Relaxed structures: YSc2N3

In YSc2N3, every N atom was replaced by P or As. Each began in the structure of YSc2N3, and the atoms and the lattice relaxed within its symmetry.

YSc2N3 (P4/mmm), relaxed in BLYP (SIESTA):
{"group": "P4/mmm", "cell": {"a": 3.344, "c": 14.098}, "sites": [["N", "1b", 0, 0, 0.5], ["N", "1c", 0.5, 0.5, 0], ["N", "2g", 0, 0, 0.1697], ["N", "2h", 0.5, 0.5, 0.343], ["Sc", "1a", 0, 0, 0], ["Sc", "1d", 0.5, 0.5, 0.5], ["Sc", "2g", 0, 0, 0.3424], ["Y", "2h", 0.5, 0.5, 0.1704]]}

YSc2P3 (P4/mmm), relaxed in LDA (Quantum ESPRESSO):
{"group": "P4/mmm", "cell": {"a": 3.776, "c": 15.952}, "sites": [["P", "1b", 0, 0, 0.5], ["P", "1c", 0.5, 0.5, 0], ["P", "2g", 0, 0, 0.1687], ["P", "2h", 0.5, 0.5, 0.3396], ["Sc", "1a", 0, 0, 0], ["Sc", "1d", 0.5, 0.5, 0.5], ["Sc", "2g", 0, 0, 0.337], ["Y", "2h", 0.5, 0.5, 0.1696]]}

YSc2P3 (P4/mmm), relaxed in BLYP (SIESTA):
{"group": "P4/mmm", "cell": {"a": 3.919, "c": 16.551}, "sites": [["P", "1b", 0, 0, 0.5], ["P", "1c", 0.5, 0.5, 0], ["P", "2g", 0, 0, 0.1691], ["P", "2h", 0.5, 0.5, 0.3399], ["Sc", "1a", 0, 0, 0], ["Sc", "1d", 0.5, 0.5, 0.5], ["Sc", "2g", 0, 0, 0.338], ["Y", "2h", 0.5, 0.5, 0.1697]]}

YSc2As3 (P4/mmm), relaxed in LDA (Quantum ESPRESSO):
{"group": "P4/mmm", "cell": {"a": 3.884, "c": 16.413}, "sites": [["As", "1b", 0, 0, 0.5], ["As", "1c", 0.5, 0.5, 0], ["As", "2g", 0, 0, 0.1685], ["As", "2h", 0.5, 0.5, 0.3394], ["Sc", "1a", 0, 0, 0], ["Sc", "1d", 0.5, 0.5, 0.5], ["Sc", "2g", 0, 0, 0.3365], ["Y", "2h", 0.5, 0.5, 0.1695]]}

YSc2As3 (P4/mmm), relaxed in BLYP (SIESTA):
{"group": "P4/mmm", "cell": {"a": 4.035, "c": 17.048}, "sites": [["As", "1b", 0, 0, 0.5], ["As", "1c", 0.5, 0.5, 0], ["As", "2g", 0, 0, 0.1688], ["As", "2h", 0.5, 0.5, 0.3394], ["Sc", "1a", 0, 0, 0], ["Sc", "1d", 0.5, 0.5, 0.5], ["Sc", "2g", 0, 0, 0.3374], ["Y", "2h", 0.5, 0.5, 0.1696]]}
